Relaxed structures: GdNbO4

The amount of Re in GdNbO4 was varied, by putting it in place of one Nb atom in cells of 48 and 24 atoms. In each cell the atoms and the lattice relaxed.

Re substituting for Nb in GdNbO4 (C2/c), 12.5% Re, spin-polarized, relaxed in PBEsol:
{"group": "C2", "cell": {"a": 15.645, "b": 11.02, "c": 7.707, "beta": 116.45}, "sites": [["Gd", "2a", 0, 0.9441, 0], ["Gd", "2b", 0, 0.4431, 0.5], ["Gd", "4c", 0.1237, 0.1814, 0.3758], ["Gd", "4c", 0.125, 0.6818, 0.8752], ["Gd", "4c", 0.2474, 0.9428, 0.7478], ["Nb", "2a", 0, 0.4157, 0], ["Nb", "4c", 0.1251, 0.2107, 0.8761], ["Nb", "4c", 0.1255, 0.7098, 0.3732], ["Nb", "4c", 0.2497, 0.4147, 0.7496], ["O", "4c", 0.0059, 0.8445, 0.7354], ["O", "4c", 0.0069, 0.3442, 0.2349], ["O", "4c", 0.0249, 0.6034, 0.319], ["O", "4c", 0.0252, 0.1048, 0.8258], ["O", "4c", 0.0963, 0.0212, 0.5513], ["O", "4c", 0.1009, 0.5216, 0.0558], ["O", "4c", 0.1168, 0.7799, 0.1375], ["O", "4c", 0.1185, 0.2828, 0.6407], ["O", "4c", 0.1275, 0.7834, 0.6054], ["O", "4c", 0.1336, 0.2811, 0.1124], ["O", "4c", 0.15, 0.5231, 0.6938], ["O", "4c", 0.1501, 0.0211, 0.1966], ["O", "4c", 0.2251, 0.1035, 0.9292], ["O", "4c", 0.226, 0.6029, 0.4294], ["O", "4c", 0.2417, 0.8443, 0.0136], ["O", "4c", 0.2444, 0.3426, 0.5159], ["Re", "2b", 0, 0.9061, 0.5]]}

Re substituting for Nb in GdNbO4 (C2/c), 25% Re, spin-polarized, relaxed in PBEsol:
24
Lattice="0.1903 -5.5055 3.859 0.1903 5.5055 3.859 -6.9831 0 -0.0419" pbc="T T T"
O -2.532 -0.319 0.789
Re -4.317 1.028 0.939
O -6.102 -0.319 1.088
O -4.597 -2.285 2.482
O -1.088 3.199 2.521
O -4.158 0.356 2.713
Gd -5.949 4.051 2.838
Gd -2.494 -1.455 2.898
Nb -5.977 -1.113 2.867
O -0.809 0.335 3.049
O -0.373 -2.306 3.257
O -3.846 3.22 3.254
O -6.246 2.311 4.434
O -2.792 -3.209 4.459
O -5.784 -0.339 4.629
Gd -0.635 -4.066 4.819
Nb -0.635 1.113 4.819
Gd -4.127 1.459 4.798
O -2.469 -0.339 4.967
O -5.461 -3.209 5.136
O -2.008 2.311 5.161
O -0.461 0.335 6.588
Nb -2.276 -1.113 6.728
O -4.095 0.356 6.882
